Relaxed structures: SrTiO3

Biaxial strain was applied to SrTiO3 in the (001) plane. Positive strain is tensile. The atoms and the rest of the lattice relaxed, so that the only stress is the imposed one.

SrTiO3 (I4/mcm), -1.5% biaxial strain in the (001) plane, relaxed in PBEsol (VASP):
{"group": "I4/mcm", "cell": {"a": 5.414, "c": 7.902}, "sites": [["O", "4a", 0, 0, 0.25], ["O", "8h", 0.2179, 0.2821, 0], ["Sr", "4b", 0, 0.5, 0.25], ["Ti", "4c", 0, 0, 0]]}

SrTiO3 (I4/mcm), -0.75% biaxial strain in the (001) plane, relaxed in PBEsol (VASP):
{"group": "I4/mcm", "cell": {"a": 5.455, "c": 7.858}, "sites": [["O", "4a", 0, 0, 0.25], ["O", "8h", 0.2221, 0.2779, 0], ["Sr", "4b", 0, 0.5, 0.25], ["Ti", "4c", 0, 0, 0]]}

SrTiO3 (I4/mcm), +0.75% biaxial strain in the (001) plane, relaxed in PBEsol (VASP):
{"group": "I4/mcm", "cell": {"a": 5.537, "c": 7.776}, "sites": [["O", "4a", 0, 0, 0.25], ["O", "8h", 0.2319, 0.2681, 0], ["Sr", "4b", 0, 0.5, 0.25], ["Ti", "4c", 0, 0, 0]]}

SrTiO3 (I4/mcm), +1.5% biaxial strain in the (001) plane, relaxed in PBEsol (VASP):
{"group": "I4/mcm", "cell": {"a": 5.578, "c": 7.74}, "sites": [["O", "4a", 0, 0, 0.25], ["O", "8h", 0.2364, 0.2636, 0], ["Sr", "4b", 0, 0.5, 0.25], ["Ti", "4c", 0, 0, 0]]}

SrTiO3 (I4/mcm), +1.5% biaxial strain in the (001) plane, other dimensions held, relaxed in PBEsol (VASP):
{"group": "I4/mcm", "cell": {"a": 5.578, "c": 7.816}, "sites": [["O", "4a", 0, 0, 0.25], ["O", "8h", 0.2346, 0.2654, 0], ["Sr", "4b", 0, 0.5, 0.25], ["Ti", "4c", 0, 0, 0]]}
